Relaxed structures: InGaPAs

Films of InGaPAs with (100) faces were cut to different thicknesses. Each has the bulk's composition, and bare surfaces. Indices refer to the conventional cell of the ordered crystal (Pmn21). The in-plane lattice was held at the bulk's, and all atoms relaxed.

InGaPAs (Pmn21), relaxed in PBE (VASP):
{"group": "Pmn2_1", "cell": {"a": 4.14, "b": 8.269, "c": 5.847}, "sites": [["As", "2a", 0, 0.3841, 0.7315], ["Ga", "2a", 0, 0.6243, 0.9895], ["In", "2a", 0, 0.1279, 0.0098], ["P", "2a", 0, 0.8667, 0.7691]]}

The (100) surface of InGaPAs (Pmn21), 4.1 Å film, relaxed in PBE (VASP):
8
Lattice="8.2689 0 0 0 5.8472 0 0 0 15.0697" pbc="T T F"
As 3.211 4.489 6.226
P 7.144 4.715 6.301
Ga 5.174 5.608 7.221
In 1.061 5.653 7.233
Ga 3.095 2.684 7.848
In 7.208 2.73 7.836
As 5.058 1.566 8.844
P 1.125 1.791 8.769

The (100) surface of InGaPAs (Pmn21), 6.2 Å film, relaxed in PBE (VASP):
12
Lattice="8.2689 0 0 0 5.8472 0 0 0 17.1394" pbc="T T F"
As 3.2 4.255 6.289
P 7.147 4.473 6.257
In 1.036 5.697 6.825
Ga 5.19 5.576 6.901
As 5.085 1.573 8.57
P 1.102 1.764 8.57
Ga 3.088 3.146 8.57
In 7.218 3.216 8.57
Ga 5.19 5.576 10.238
In 1.036 5.697 10.314
As 3.2 4.255 10.85
P 7.147 4.473 10.883

The (100) surface of InGaPAs (Pmn21), 8.3 Å film, relaxed in PBE (VASP):
16
Lattice="8.2689 0 0 0 5.8472 0 0 0 19.2091" pbc="T T F"
P 7.142 4.483 6.239
As 3.207 4.253 6.266
In 1.042 5.63 6.943
Ga 5.187 5.529 6.995
Ga 3.1 3.019 8.443
In 7.213 3.118 8.431
As 5.091 1.5 8.647
P 1.101 1.703 8.612
As 3.178 4.423 10.562
P 7.167 4.627 10.597
Ga 5.169 0.096 10.766
In 1.056 0.195 10.778
Ga 3.082 2.606 12.214
In 7.227 2.706 12.266
As 5.062 1.33 12.943
P 1.127 1.56 12.97
